Computed properties of ZnPdB (P4/nmm)

ZnPdB was derived from Ag2B (Pnnm; itself made from Pd2B by substitution) by replacing Ag by In, then replacing In by Zn, then making a 1 + 1 superlattice of Zn and Pd (001) planes.

VASP relaxed the cell in PBE, with PBE PAW potentials (B, Zn, Pd), a 520 eV cutoff, Gaussian smearing of 0.1 eV. A copy was also relaxed with the machine-learned potential PET-MAD-S 1.6 and PBEsol (Quantum ESPRESSO).

Computing times, on virtual CPUs of a shared server
Method | k-points | One run
PBE (VASP) | 10×10×7 | not given
PBEsol (Quantum ESPRESSO) | 10×10×7 | 96 s on 2 CPUs
SCAN (GPAW) | 10×10×7 | not given
PET-MAD-S 1.6 | n/a | under 1 s on 1 CPU
One run is the wall time to compute the 6-atom cell from scratch, at fixed geometry with those k-points, plus any analysis of its bands, orbitals and charges, which differs between methods.

The density of states is a broadened average over interpolated bands, and can be 20% or more from the value at the Fermi level itself.

The crystal is tetragonal (P4/nmm). Its primitive cell in extended XYZ format, in Å:
6
Lattice="3.8269 0 0 0 3.8269 0 0 0 5.2389" pbc="T T T"
B 0 0 0.112
B 1.913 1.913 2.508
Pd 0 1.913 1.31
Pd 1.913 0 1.31
Zn 1.913 0 3.929
Zn 0 1.913 3.929

At 0 K, PET-MAD-S 1.6 finds no imaginary vibration in a supercell of 48 atoms. In PBE it is unstable against its elements.

Formation energy (eV/atom): PBE gives 0.141, PET-MAD-S 1.6 gives 0.089, PBEsol gives 0.111
Volume per atom (Å³): PBE gives 12.79, PET-MAD-S 1.6 gives 12.53, PBEsol gives 12.27
Bulk modulus (GPa): PET-MAD-S 1.6 gives 166
Density of states within 0.4 eV of E_F (states/eV per atom): PBE gives 0.37, PBEsol gives 0.34

It has no band gap in PBE.